Relaxed structures: La2Cu4AlSn3

One point defect at a time was put into La2Cu4AlSn3: Cu vacancy (site 2 of 3); Al-on-La antisite. The perfect cell has 30 atoms. Its lattice was held, and the atoms relaxed.

La2Cu4AlSn3 (P-4m2), relaxed in r2SCAN:
{"group": "P-4m2", "cell": {"a": 4.387, "c": 10.734}, "sites": [["Al", "1c", 0.5, 0.5, 0.5], ["Cu", "1a", 0, 0, 0], ["Cu", "1b", 0.5, 0.5, 0], ["Cu", "2g", 0, 0.5, 0.371], ["La", "2g", 0, 0.5, 0.7545], ["Sn", "1d", 0, 0, 0.5], ["Sn", "2g", 0, 0.5, 0.1302]]}

La2Cu4AlSn3 (P-4m2), relaxed in PBEsol:
{"group": "P-4m2", "cell": {"a": 4.353, "c": 10.603}, "sites": [["Al", "1c", 0.5, 0.5, 0.5], ["Cu", "1a", 0, 0, 0], ["Cu", "1b", 0.5, 0.5, 0], ["Cu", "2g", 0, 0.5, 0.3709], ["La", "2g", 0, 0.5, 0.7545], ["Sn", "1d", 0, 0, 0.5], ["Sn", "2g", 0, 0.5, 0.1306]]}

La2Cu4AlSn3 (P-4m2), relaxed in r2SCAN+SOC:
{"group": "P-4m2", "cell": {"a": 4.384, "c": 10.741}, "sites": [["Al", "1c", 0.5, 0.5, 0.5], ["Cu", "1a", 0, 0, 0], ["Cu", "1b", 0.5, 0.5, 0], ["Cu", "2g", 0, 0.5, 0.3709], ["La", "2g", 0, 0.5, 0.7544], ["Sn", "1d", 0, 0, 0.5], ["Sn", "2g", 0, 0.5, 0.1302]]}

A neutral Cu vacancy (site 2 of 3) in La2Cu4AlSn3 (P-4m2), 30-atom cell, relaxed in r2SCAN:
{"group": "C222", "cell": {"a": 6.205, "b": 18.614, "c": 10.734}, "sites": [["Al", "2c", 0, 0.5, 0.5], ["Al", "4h", 0, 0.166, 0.5], ["Cu", "2a", 0, 0, 0], ["Cu", "4g", 0, 0.1659, 0], ["Cu", "4g", 0, 0.3311, 0], ["Cu", "4k", 0.25, 0.25, 0.3729], ["Cu", "8l", 0.2494, 0.083, 0.6332], ["La", "4k", 0.25, 0.25, 0.7561], ["La", "8l", 0.2442, 0.0839, 0.2433], ["Sn", "2d", 0, 0, 0.5], ["Sn", "4h", 0, 0.3348, 0.5], ["Sn", "4k", 0.25, 0.25, 0.1316], ["Sn", "8l", 0.2367, 0.4197, 0.8781]]}

A neutral Cu vacancy (site 2 of 3) in La2Cu4AlSn3 (P-4m2), 30-atom cell, relaxed in PBEsol:
{"group": "C222", "cell": {"a": 6.156, "b": 18.467, "c": 10.603}, "sites": [["Al", "2c", 0, 0.5, 0.5], ["Al", "4h", 0, 0.166, 0.5], ["Cu", "2a", 0, 0, 0], ["Cu", "4g", 0, 0.1647, 0], ["Cu", "4g", 0, 0.3305, 0], ["Cu", "4k", 0.25, 0.25, 0.373], ["Cu", "8l", 0.2496, 0.083, 0.6345], ["La", "4k", 0.25, 0.25, 0.7568], ["La", "8l", 0.2414, 0.0844, 0.244], ["Sn", "2d", 0, 0, 0.5], ["Sn", "4h", 0, 0.335, 0.5], ["Sn", "4k", 0.25, 0.25, 0.132], ["Sn", "8l", 0.2302, 0.4216, 0.8794]]}

A neutral Cu vacancy (site 2 of 3) in La2Cu4AlSn3 (P-4m2), 30-atom cell, relaxed in r2SCAN+SOC:
{"group": "C222", "cell": {"a": 6.2, "b": 18.601, "c": 10.741}, "sites": [["Al", "2c", 0, 0.5, 0.5], ["Al", "4h", 0, 0.166, 0.5], ["Cu", "2a", 0, 0, 0], ["Cu", "4g", 0, 0.1658, 0], ["Cu", "4g", 0, 0.3312, 0], ["Cu", "4k", 0.25, 0.25, 0.3726], ["Cu", "8l", 0.2494, 0.0831, 0.6332], ["La", "4k", 0.25, 0.25, 0.7563], ["La", "8l", 0.2442, 0.0839, 0.2435], ["Sn", "2d", 0, 0, 0.5], ["Sn", "4h", 0, 0.3347, 0.5], ["Sn", "4k", 0.25, 0.25, 0.1314], ["Sn", "8l", 0.2367, 0.4198, 0.8779]]}

A neutral Al-on-La antisite in La2Cu4AlSn3 (P-4m2), 30-atom cell, relaxed in r2SCAN:
30
Lattice="4.3874 4.3874 0 -8.7748 4.3874 0 0 0 10.7343" pbc="T T T"
Cu -2.203 2.008 0.02
Cu 2.203 2.379 0.02
Cu 0.183 4.396 0.026
Cu 4.205 4.379 0.026
Cu -4.387 4.387 0.069
Cu -2.194 6.581 0.083
Al 0 2.194 1.278
Sn -2.126 4.305 1.42
Sn -6.649 4.469 1.42
Sn 2.194 4.387 1.703
La -4.358 6.571 2.722
La -0.029 6.591 2.722
Cu -6.535 4.342 4.005
Cu -2.24 4.433 4.005
Cu 2.194 4.387 4.202
Al -2.196 2.235 5.399
Sn -8.714 4.391 5.378
Sn -4.387 4.387 5.442
Sn -0.061 4.384 5.378
Al -6.579 6.539 5.399
Al -2.194 6.581 5.429
Cu 0 2.194 6.725
Cu -4.372 6.589 6.809
Cu -0.015 6.573 6.809
La 2.194 4.387 8.026
La -6.578 4.379 8.151
La -2.197 4.396 8.151
Sn 0 2.194 9.236
Sn -4.4 2.204 9.381
Sn -4.375 6.571 9.381

A neutral Al-on-La antisite in La2Cu4AlSn3 (P-4m2), 30-atom cell, relaxed in PBEsol:
30
Lattice="4.3527 4.3527 0 -8.7054 4.3527 0 0 0 10.6033" pbc="T T T"
Cu -2.184 1.987 0.016
Cu 2.184 2.366 0.016
Cu 4.166 4.346 0.023
Cu 0.187 4.359 0.023
Cu -4.353 4.353 0.059
Cu -2.176 6.529 0.074
Al 0 2.176 1.358
Sn -2.112 4.274 1.385
Sn -6.594 4.431 1.385
Sn 2.176 4.353 1.696
La -4.317 6.512 2.678
La -0.035 6.546 2.678
Cu -6.479 4.304 3.937
Cu -2.226 4.401 3.937
Cu 2.176 4.353 4.165
Al -2.182 2.222 5.336
Sn -0.069 4.349 5.31
Sn -8.637 4.356 5.31
Al -6.523 6.484 5.336
Sn -4.353 4.353 5.371
Al -2.176 6.529 5.356
Cu 0 2.176 6.65
Cu -4.335 6.536 6.721
Cu -0.018 6.522 6.721
La 2.176 4.353 7.931
La -6.527 4.347 8.058
La -2.178 4.359 8.058
Sn 0 2.176 9.137
Sn -4.365 2.186 9.257
Sn -4.34 6.519 9.257

A neutral Al-on-La antisite in La2Cu4AlSn3 (P-4m2), 30-atom cell, relaxed in r2SCAN+SOC:
30
Lattice="4.3843 4.3843 0 -8.7686 4.3843 0 0 0 10.7412" pbc="T T T"
Cu -2.203 2.008 0.02
Cu 2.203 2.376 0.02
Cu 0.181 4.394 0.025
Cu 4.203 4.374 0.025
Cu -4.384 4.384 0.07
Cu -2.192 6.576 0.084
Al 0 2.192 1.276
Sn -2.125 4.303 1.422
Sn -6.644 4.466 1.422
Sn 2.192 4.384 1.701
La -4.356 6.567 2.725
La -0.028 6.586 2.725
Cu -6.531 4.339 4.007
Cu -2.237 4.429 4.007
Cu 2.192 4.384 4.201
Al -2.194 2.232 5.402
Sn -8.709 4.388 5.383
Sn -4.384 4.384 5.445
Sn -0.06 4.381 5.383
Al -6.574 6.536 5.402
Al -2.192 6.576 5.432
Cu 0 2.192 6.731
Cu -4.369 6.584 6.814
Cu -0.015 6.569 6.814
La 2.192 4.384 8.033
La -6.573 4.376 8.154
La -2.195 4.393 8.154
Sn 0 2.192 9.242
Sn -4.398 2.203 9.385
Sn -4.371 6.565 9.385
